Monoclinic Pb2CrSbO6 from first principles

Pb2CrSbO6 was derived from Sr2CrSbO6 (C2/m) by replacing Sr by Pb.

How was it computed?
We optimised the atoms and lattice with plane-wave PBEsol in our DFT code, keeping the symmetry. We then ran LDA+U (GPAW; U = 3.7 eV on Cr 3d) on the result. For comparison we relaxed it with the hybrid HSE06 (our DFT code).

Computing times, on virtual CPUs of a shared AMD EPYC server
Method | k-points | One run
PBEsol (our DFT code) | 6×6×6 | 74 s on 1 CPU
LDA+U (GPAW) | 6×6×6 | not given
r2SCAN (our DFT code) | 6×6×6 | 69 s on 1 CPU
HSE06 (our DFT code) | 3×3×3 | 85 s on 1 CPU
HISS (our DFT code) | 3×3×3 | 83 s on 1 CPU
PBEsol+DMFT (w2dynamics) | 8×8×8 | not given
One run is the wall time to compute the 10-atom cell from scratch, at fixed geometry with those k-points, plus any analysis of its bands, orbitals and charges, which differs between methods. Semilocal runs correct the energies, forces and stresses of HSE06 (our DFT code) and HISS (our DFT code) for a coarse k-mesh, and a single run's time leaves them out. DMFT's k-points and times are for primitive cells, which can have fewer atoms, and one run covers its bands and all the iterations of its loop.

Spin-orbit coupling is left out of the properties listed below, though the crystal holds Pb and Sb. The HSE06 k-mesh is coarse, which can put its gap about 0.1 eV off. Bulk Pb2CrSbO6 was computed with parallel spins. At its relaxed geometry under PBEsol, the lower of two antiparallel starts ends about 15 meV per magnetic atom higher, and no other order was tried.

Where are the atoms?
data_Pb2CrSbO6
_symmetry_space_group_name_H-M 'C2/m'
_symmetry_Int_Tables_number 12
_cell_length_a 9.675
_cell_length_b 5.586
_cell_length_c 5.648
_cell_angle_alpha 90
_cell_angle_beta 125.64
_cell_angle_gamma 90
loop_
_atom_site_label
_atom_site_fract_x
_atom_site_fract_y
_atom_site_fract_z
O1 0.2494 0 0.3032
O2 0.4687 0.2509 0.2185
Cr1 0 0 0
Pb1 0.7493 0 0.2419
Sb1 0 0.5 0.5

What does the calculation predict?
Property | PBEsol | HSE06 | LDA+U
Band gap (eV) | 0.27 | 2.54 | 1.28
Formation energy (eV/atom) | −1.436 | −1.458 | n/a
Spin moment per atom (μB) | 0.30 | 0.30 | 0.30
Volume per atom (Å³) | 12.40 | 12.43 | n/a
Bulk modulus (GPa) | 167 | n/a | n/a
Harmonic-mean hole mass (m_e) | n/a | 1.28 | n/a

The PBEsol gap is so narrow that the bands may be crossed or inverted. The hybrid HISS in our DFT code disagrees on the band gap, giving 3.61 eV. Dynamical mean-field theory (PBEsol+DMFT in w2dynamics; U = 5.7 eV and J = 0.7 eV on Cr d; a static U of 8 eV on O p and 2 eV on Sb p) describes the paramagnet at 600 K. Such results depend on U and J, and a gap is typically 0.6 eV off. The paramagnet is an insulator, whose states are 74% Cr d just below the gap and 51% just above. It has a gap of about 2.0 eV and unscreened d moments of up to 2.9 μB.

What is known of its stability?
At 0 K, PBEsol finds no imaginary vibration at the zone centre.